Orthorhombic FeIrNiAl from first principles

FeIrNiAl was modelled from MnRhNiGa (Pmmm; itself made from Ni2MnGa by substitution) by replacing Ga by Al, then replacing Rh by Ir, then replacing Mn by Fe.

How was it computed?
We optimised the atoms and lattice with plane-wave PBEsol in our DFT code, keeping the symmetry. For comparison we relaxed it with the machine-learned potential PET-OMat-S and MS-B86bl (VASP).

Computing times, on virtual CPUs of a shared AMD EPYC server
Method | k-points | One run
PBEsol (our DFT code) | 12×9×10 | 84 s on 1 CPU
MS-B86bl (VASP) | 12×9×10 | not given
PET-OMat-S | n/a | under 1 s on 1 CPU
PBEsol+DMFT (w2dynamics) | 14×12×12 | not given
One run is the wall time to compute the 4-atom cell from scratch, at fixed geometry with those k-points, plus any analysis of its bands, orbitals and charges, which differs between methods. DMFT's k-points and times are for primitive cells, which can have fewer atoms, and one run covers its bands and all the iterations of its loop.

MS-B86bl is a meta-GGA “made simple”, meant for molecules on metals. The density of states is a broadened average over interpolated bands, and can be 20% or more from the value at the Fermi level itself. Bulk FeIrNiAl was computed with parallel spins. At its relaxed geometry under PBEsol, one antiparallel start ends within 15 meV per magnetic atom, so the true order is left open.

Where are the atoms?
The crystal is orthorhombic (Pmmm). Its primitive cell in POSCAR format:
FeIrNiAl
1.0
3.4103 0 0
0 3.8075 0
0 0 3.8225
Fe Ni Al Ir
1 1 1 1
Direct
0 0 0
0.5 0 0.5
0 0.5 0.5
0.5 0.5 0

What does the calculation predict?
Formation energy (eV/atom): PBEsol gives −0.352, PET-OMat-S gives −0.382, MS-B86bl gives −0.448
Spin moment per atom (μB): PBEsol gives 0.88, MS-B86bl gives 0.91
Volume per atom (Å³): PBEsol gives 12.41, PET-OMat-S gives 12.77, MS-B86bl gives 12.60
Bulk modulus (GPa): PBEsol gives 216, PET-OMat-S gives 188
Density of states at E_F (states/eV per atom): PBEsol gives 0.87, MS-B86bl gives 0.59
Shear modulus (GPa): PBEsol gives 83, PET-OMat-S gives 77

It has no band gap in PBEsol, and the states at the Fermi level are mainly Fe d and Ni d. r2SCAN in the program VASP has no result, as it relaxes the crystal to another structure. The hybrid HSE06 in our DFT code has no result, as it relaxes the crystal to another structure. Dynamical mean-field theory (PBEsol+DMFT in w2dynamics; U = 6.6 eV and J = 0.82 eV on Fe d; U = 8.5 eV and J = 0.93 eV on Ni d) describes the paramagnet at 600 K. Such results depend on U and J. The paramagnet is a bad metal, in which d electrons of Fe scatter too strongly to form quasiparticles, so it has no mass enhancement. It has unscreened d moments of up to 2.4 μB.

What is known of its stability?
At 0 K, PBEsol finds no imaginary vibration at the zone centre.